Relaxed structures: AuAg2In

In AuAg2In, every Ag atom was replaced by Pd or Sn. Each began in the structure of AuAg2In, and the atoms and the lattice relaxed within its symmetry.

AuAg2In (I4/mmm), relaxed in PBEsol (our DFT code):
{"group": "I4/mmm", "cell": {"a": 4.064, "c": 8.609}, "sites": [["Ag", "4d", 0, 0.5, 0.25], ["Au", "2a", 0, 0, 0], ["In", "2b", 0, 0, 0.5]]}

AuAg2In (I4/mmm), relaxed in AM05 (VASP):
{"group": "I4/mmm", "cell": {"a": 4.063, "c": 8.602}, "sites": [["Ag", "4d", 0, 0.5, 0.25], ["Au", "2a", 0, 0, 0], ["In", "2b", 0, 0, 0.5]]}

AuAg2In (I4/mmm), relaxed in mBEEF (VASP):
{"group": "I4/mmm", "cell": {"a": 4.073, "c": 8.76}, "sites": [["Ag", "4d", 0, 0.5, 0.25], ["Au", "2a", 0, 0, 0], ["In", "2b", 0, 0, 0.5]]}

AuAg2In (I4/mmm), relaxed in r2SCAN+D3(BJ)-ATM (our DFT code):
{"group": "I4/mmm", "cell": {"a": 4.073, "c": 8.74}, "sites": [["Ag", "4d", 0, 0.5, 0.25], ["Au", "2a", 0, 0, 0], ["In", "2b", 0, 0, 0.5]]}

AuPd2In (I4/mmm), relaxed in PBEsol (our DFT code):
{"group": "I4/mmm", "cell": {"a": 4.161, "c": 7.523}, "sites": [["Au", "2a", 0, 0, 0], ["In", "2b", 0, 0, 0.5], ["Pd", "4d", 0, 0.5, 0.25]]}

AuPd2In (I4/mmm), relaxed in AM05 (VASP):
{"group": "I4/mmm", "cell": {"a": 4.157, "c": 7.518}, "sites": [["Au", "2a", 0, 0, 0], ["In", "2b", 0, 0, 0.5], ["Pd", "4d", 0, 0.5, 0.25]]}

AuPd2In (I4/mmm), relaxed in mBEEF (VASP):
{"group": "I4/mmm", "cell": {"a": 4.16, "c": 7.576}, "sites": [["Au", "2a", 0, 0, 0], ["In", "2b", 0, 0, 0.5], ["Pd", "4d", 0, 0.5, 0.25]]}

AuPd2In (I4/mmm), relaxed in r2SCAN+D3(BJ)-ATM (our DFT code):
{"group": "I4/mmm", "cell": {"a": 4.178, "c": 7.563}, "sites": [["Au", "2a", 0, 0, 0], ["In", "2b", 0, 0, 0.5], ["Pd", "4d", 0, 0.5, 0.25]]}

AuSn2In (I4/mmm), unstable to distortion according to a learned potential, relaxed in PBEsol (our DFT code):
{"group": "I4/mmm", "cell": {"a": 4.594, "c": 8.812}, "sites": [["Au", "2a", 0, 0, 0], ["In", "2b", 0, 0, 0.5], ["Sn", "4d", 0, 0.5, 0.25]]}

AuSn2In (I4/mmm), unstable to distortion according to a learned potential, relaxed in AM05 (VASP):
{"group": "I4/mmm", "cell": {"a": 4.586, "c": 8.827}, "sites": [["Au", "2a", 0, 0, 0], ["In", "2b", 0, 0, 0.5], ["Sn", "4d", 0, 0.5, 0.25]]}

AuSn2In (I4/mmm), unstable to distortion according to a learned potential, relaxed in mBEEF (VASP):
{"group": "I4/mmm", "cell": {"a": 4.59, "c": 8.875}, "sites": [["Au", "2a", 0, 0, 0], ["In", "2b", 0, 0, 0.5], ["Sn", "4d", 0, 0.5, 0.25]]}

AuSn2In (I4/mmm), unstable to distortion according to a learned potential, relaxed in r2SCAN+D3(BJ)-ATM (our DFT code):
{"group": "I4/mmm", "cell": {"a": 4.594, "c": 8.933}, "sites": [["Au", "2a", 0, 0, 0], ["In", "2b", 0, 0, 0.5], ["Sn", "4d", 0, 0.5, 0.25]]}

AuSn2In (I4/mmm), held on the lattice of AuAg2In, relaxed in r2SCAN (our DFT code):
{"group": "I4/mmm", "cell": {"a": 4.088, "c": 8.79}, "sites": [["Au", "2a", 0, 0, 0], ["In", "2b", 0, 0, 0.5], ["Sn", "4d", 0, 0.5, 0.25]]}

AuSn2In (I4/mmm), held on the lattice of AuAg2In, relaxed in PBEsol (our DFT code):
{"group": "I4/mmm", "cell": {"a": 4.064, "c": 8.609}, "sites": [["Au", "2a", 0, 0, 0], ["In", "2b", 0, 0, 0.5], ["Sn", "4d", 0, 0.5, 0.25]]}

AuSn2In (I4/mmm), held on the lattice of AuAg2In, relaxed in AM05 (VASP):
{"group": "I4/mmm", "cell": {"a": 4.063, "c": 8.602}, "sites": [["Au", "2a", 0, 0, 0], ["In", "2b", 0, 0, 0.5], ["Sn", "4d", 0, 0.5, 0.25]]}

AuSn2In (I4/mmm), held on the lattice of AuAg2In, relaxed in mBEEF (VASP):
{"group": "I4/mmm", "cell": {"a": 4.073, "c": 8.759}, "sites": [["Au", "2a", 0, 0, 0], ["In", "2b", 0, 0, 0.5], ["Sn", "4d", 0, 0.5, 0.25]]}

AuSn2In (I4/mmm), held on the lattice of AuAg2In, relaxed in r2SCAN+D3(BJ)-ATM (our DFT code):
{"group": "I4/mmm", "cell": {"a": 4.073, "c": 8.74}, "sites": [["Au", "2a", 0, 0, 0], ["In", "2b", 0, 0, 0.5], ["Sn", "4d", 0, 0.5, 0.25]]}
